Relaxed structures: Ga2O3

One point defect at a time was put into Ga2O3: O vacancy; Ga vacancy. The perfect cell has 40 atoms. Its lattice was held, and the atoms relaxed.

A neutral O vacancy in Ga2O3 (R-3c), 40-atom cell, relaxed in PBEsol (Quantum ESPRESSO):
{"group": "C2", "cell": {"a": 10.656, "b": 9.995, "c": 7.305, "beta": 95.03}, "sites": [["Ga", "4c", 0.1055, 0.7516, 0.8931], ["Ga", "4c", 0.1058, 0.2501, 0.8939], ["Ga", "4c", 0.1062, 0.751, 0.395], ["Ga", "4c", 0.1109, 0.2413, 0.3882], ["Ga", "4c", 0.1187, 0.4904, 0.5929], ["Ga", "4c", 0.1443, 0.5014, 0.1036], ["Ga", "4c", 0.1469, 0.0002, 0.1094], ["Ga", "4c", 0.1477, 0.0006, 0.6026], ["O", "2a", 0, 0.0999, 0], ["O", "2a", 0, 0.6002, 0], ["O", "2b", 0, 0.9035, 0.5], ["O", "4c", 0.0739, 0.1796, 0.6474], ["O", "4c", 0.0747, 0.3277, 0.1554], ["O", "4c", 0.0752, 0.6763, 0.6506], ["O", "4c", 0.0768, 0.8265, 0.1513], ["O", "4c", 0.1706, 0.4251, 0.8452], ["O", "4c", 0.1745, 0.5772, 0.3458], ["O", "4c", 0.1749, 0.9262, 0.8488], ["O", "4c", 0.1761, 0.072, 0.3505], ["O", "4c", 0.2462, 0.3477, 0.4976], ["O", "4c", 0.2495, 0.1529, 0.0025]]}

A neutral Ga vacancy in Ga2O3 (R-3c), 40-atom cell, spin-polarized, relaxed in PBEsol (Quantum ESPRESSO):
{"group": "R3", "cell": {"a": 9.995, "c": 13.438}, "sites": [["Ga", "3a", 0, 0, 0.1448], ["Ga", "3a", 0, 0, 0.3577], ["Ga", "3a", 0, 0, 0.6634], ["Ga", "9b", 0.1661, 0.8304, 0.1886], ["Ga", "9b", 0.1672, 0.342, 0.4771], ["Ga", "9b", 0.1673, 0.3376, 0.9769], ["Ga", "9b", 0.1677, 0.8289, 0.691], ["O", "9b", 0.0021, 0.851, 0.2496], ["O", "9b", 0.0042, 0.1622, 0.7443], ["O", "9b", 0.0134, 0.3354, 0.5794], ["O", "9b", 0.0143, 0.8354, 0.5845], ["O", "9b", 0.0166, 0.6798, 0.0857], ["O", "9b", 0.0187, 0.181, 0.0805], ["O", "9b", 0.1484, 0.6863, 0.5854], ["O", "9b", 0.1657, 0.4846, 0.0831]]}
